Relaxed structures: ZrAgAl

In ZrAgAl, every Al atom was replaced by Zn, Ga, In or Sn. Each began in the structure of ZrAgAl, and the atoms and the lattice relaxed within its symmetry.

ZrAgAl (P-62m), relaxed in r2SCAN (our DFT code):
{"group": "P-62m", "cell": {"a": 6.794, "c": 4.211}, "sites": [["Ag", "1a", 0, 0, 0], ["Ag", "2d", "1/3", "2/3", 0.5], ["Al", "3g", 0, 0.2453, 0.5], ["Zr", "3f", 0, 0.5756, 0]]}

ZrAgAl (P-62m), relaxed in N12 (VASP):
{"group": "P-62m", "cell": {"a": 6.794, "c": 4.169}, "sites": [["Ag", "1a", 0, 0, 0], ["Ag", "2d", "1/3", "2/3", 0.5], ["Al", "3g", 0, 0.246, 0.5], ["Zr", "3f", 0, 0.5768, 0]]}

ZrAgAl (P-62m), relaxed in LDA (CP2K):
{"group": "P-62m", "cell": {"a": 6.704, "c": 4.127}, "sites": [["Ag", "1a", 0, 0, 0], ["Ag", "2d", "1/3", "2/3", 0.5], ["Al", "3g", 0, 0.2469, 0.5], ["Zr", "3f", 0, 0.5775, 0]]}

ZrAgZn (P-62m), relaxed in PBEsol (our DFT code):
{"group": "P-62m", "cell": {"a": 6.62, "c": 4.218}, "sites": [["Ag", "1a", 0, 0, 0], ["Ag", "2d", "1/3", "2/3", 0.5], ["Zn", "3g", 0, 0.2363, 0.5], ["Zr", "3f", 0, 0.5729, 0]]}

ZrAgZn (P-62m), relaxed in N12 (VASP):
{"group": "P-62m", "cell": {"a": 6.671, "c": 4.22}, "sites": [["Ag", "1a", 0, 0, 0], ["Ag", "2d", "1/3", "2/3", 0.5], ["Zn", "3g", 0, 0.2378, 0.5], ["Zr", "3f", 0, 0.5754, 0]]}

ZrAgZn (P-62m), relaxed in LDA (CP2K):
{"group": "P-62m", "cell": {"a": 6.57, "c": 4.175}, "sites": [["Ag", "1a", 0, 0, 0], ["Ag", "2d", "1/3", "2/3", 0.5], ["Zn", "3g", 0, 0.2364, 0.5], ["Zr", "3f", 0, 0.5732, 0]]}

ZrAgGa (P-62m), relaxed in PBEsol (our DFT code):
{"group": "P-62m", "cell": {"a": 6.76, "c": 4.107}, "sites": [["Ag", "1a", 0, 0, 0], ["Ag", "2d", "1/3", "2/3", 0.5], ["Ga", "3g", 0, 0.2504, 0.5], ["Zr", "3f", 0, 0.5753, 0]]}

ZrAgGa (P-62m), relaxed in N12 (VASP):
{"group": "P-62m", "cell": {"a": 6.793, "c": 4.094}, "sites": [["Ag", "1a", 0, 0, 0], ["Ag", "2d", "1/3", "2/3", 0.5], ["Ga", "3g", 0, 0.2508, 0.5], ["Zr", "3f", 0, 0.5776, 0]]}

ZrAgGa (P-62m), relaxed in LDA (CP2K):
{"group": "P-62m", "cell": {"a": 6.723, "c": 4.057}, "sites": [["Ag", "1a", 0, 0, 0], ["Ag", "2d", "1/3", "2/3", 0.5], ["Ga", "3g", 0, 0.2516, 0.5], ["Zr", "3f", 0, 0.5772, 0]]}

ZrAgIn (P-62m), relaxed in PBEsol (our DFT code):
{"group": "P-62m", "cell": {"a": 7.9, "c": 3.301}, "sites": [["Ag", "1a", 0, 0, 0], ["Ag", "2d", "1/3", "2/3", 0.5], ["In", "3g", 0, 0.2848, 0.5], ["Zr", "3f", 0, 0.6187, 0]]}

ZrAgIn (P-62m), relaxed in N12 (VASP):
{"group": "P-62m", "cell": {"a": 7.927, "c": 3.327}, "sites": [["Ag", "1a", 0, 0, 0], ["Ag", "2d", "1/3", "2/3", 0.5], ["In", "3g", 0, 0.285, 0.5], ["Zr", "3f", 0, 0.6192, 0]]}

ZrAgIn (P-62m), relaxed in LDA (CP2K):
{"group": "P-62m", "cell": {"a": 7.836, "c": 3.276}, "sites": [["Ag", "1a", 0, 0, 0], ["Ag", "2d", "1/3", "2/3", 0.5], ["In", "3g", 0, 0.2848, 0.5], ["Zr", "3f", 0, 0.6185, 0]]}

ZrAgSn (P-62m), unstable to distortion according to a learned potential, relaxed in PBEsol (our DFT code):
{"group": "P-62m", "cell": {"a": 7.989, "c": 3.276}, "sites": [["Ag", "1a", 0, 0, 0], ["Ag", "2d", "1/3", "2/3", 0.5], ["Sn", "3g", 0, 0.3039, 0.5], ["Zr", "3f", 0, 0.6402, 0]]}

ZrAgSn (P-62m), unstable to distortion according to a learned potential, relaxed in N12 (VASP):
{"group": "P-62m", "cell": {"a": 8.01, "c": 3.284}, "sites": [["Ag", "1a", 0, 0, 0], ["Ag", "2d", "1/3", "2/3", 0.5], ["Sn", "3g", 0, 0.3048, 0.5], ["Zr", "3f", 0, 0.6405, 0]]}

ZrAgSn (P-62m), unstable to distortion according to a learned potential, relaxed in HSE06 (our DFT code):
{"group": "P-62m", "cell": {"a": 8.062, "c": 3.305}, "sites": [["Ag", "1a", 0, 0, 0], ["Ag", "2d", "1/3", "2/3", 0.5], ["Sn", "3g", 0, 0.308, 0.5], ["Zr", "3f", 0, 0.6434, 0]]}

ZrAgSn (P-62m), unstable to distortion according to a learned potential, relaxed in LDA (CP2K):
{"group": "P-62m", "cell": {"a": 7.93, "c": 3.248}, "sites": [["Ag", "1a", 0, 0, 0], ["Ag", "2d", "1/3", "2/3", 0.5], ["Sn", "3g", 0, 0.304, 0.5], ["Zr", "3f", 0, 0.6403, 0]]}

ZrAgSn (P-62m), held on the lattice of ZrAgAl, relaxed in r2SCAN (our DFT code):
{"group": "P-62m", "cell": {"a": 6.793, "c": 4.211}, "sites": [["Ag", "1a", 0, 0, 0], ["Ag", "2d", "1/3", "2/3", 0.5], ["Sn", "3g", 0, 0.2609, 0.5], ["Zr", "3f", 0, 0.5894, 0]]}

ZrAgSn (P-62m), held on the lattice of ZrAgAl, relaxed in PBEsol (our DFT code):
{"group": "P-62m", "cell": {"a": 6.761, "c": 4.163}, "sites": [["Ag", "1a", 0, 0, 0], ["Ag", "2d", "1/3", "2/3", 0.5], ["Sn", "3g", 0, 0.2612, 0.5], ["Zr", "3f", 0, 0.5909, 0]]}

ZrAgSn (P-62m), held on the lattice of ZrAgAl, relaxed in N12 (VASP):
{"group": "P-62m", "cell": {"a": 6.793, "c": 4.169}, "sites": [["Ag", "1a", 0, 0, 0], ["Ag", "2d", "1/3", "2/3", 0.5], ["Sn", "3g", 0, 0.2615, 0.5], ["Zr", "3f", 0, 0.5912, 0]]}

ZrAgSn (P-62m), held on the lattice of ZrAgAl, relaxed in LDA (CP2K):
{"group": "P-62m", "cell": {"a": 6.704, "c": 4.127}, "sites": [["Ag", "1a", 0, 0, 0], ["Ag", "2d", "1/3", "2/3", 0.5], ["Sn", "3g", 0, 0.2617, 0.5], ["Zr", "3f", 0, 0.5922, 0]]}
